Relaxed structures: CaHfAs2

Biaxial strain was applied to CaHfAs2 in the (0001) plane. Positive strain is tensile. Indices refer to the conventional cell of the ordered crystal (R-3m). On the cubic axes of the simpler crystal in which Ca and Hf aren't told apart, (0001) is of the type {111}. The atoms and the rest of the lattice relaxed, so that the only stress is the imposed one.

CaHfAs2 (R-3m), -1% biaxial strain in the (0001) plane, relaxed in PBEsol (VASP):
{"group": "R-3m", "cell": {"a": 3.849, "c": 20.345}, "sites": [["As", "6c", 0, 0, 0.2419], ["Ca", "3a", 0, 0, 0], ["Hf", "3b", 0, 0, 0.5]]}

CaHfAs2 (R-3m), -0.5% biaxial strain in the (0001) plane, relaxed in PBEsol (VASP):
{"group": "R-3m", "cell": {"a": 3.868, "c": 20.258}, "sites": [["As", "6c", 0, 0, 0.2419], ["Ca", "3a", 0, 0, 0], ["Hf", "3b", 0, 0, 0.5]]}

CaHfAs2 (R-3m), +0.5% biaxial strain in the (0001) plane, relaxed in PBEsol (VASP):
{"group": "R-3m", "cell": {"a": 3.907, "c": 20.085}, "sites": [["As", "6c", 0, 0, 0.2417], ["Ca", "3a", 0, 0, 0], ["Hf", "3b", 0, 0, 0.5]]}

CaHfAs2 (R-3m), +1% biaxial strain in the (0001) plane, relaxed in PBEsol (VASP):
{"group": "R-3m", "cell": {"a": 3.926, "c": 20.0}, "sites": [["As", "6c", 0, 0, 0.2416], ["Ca", "3a", 0, 0, 0], ["Hf", "3b", 0, 0, 0.5]]}

CaHfAs2 (R-3m), +1% biaxial strain in the (0001) plane, other dimensions held, relaxed in PBEsol (VASP):
{"group": "R-3m", "cell": {"a": 3.926, "c": 20.171}, "sites": [["As", "6c", 0, 0, 0.2414], ["Ca", "3a", 0, 0, 0], ["Hf", "3b", 0, 0, 0.5]]}
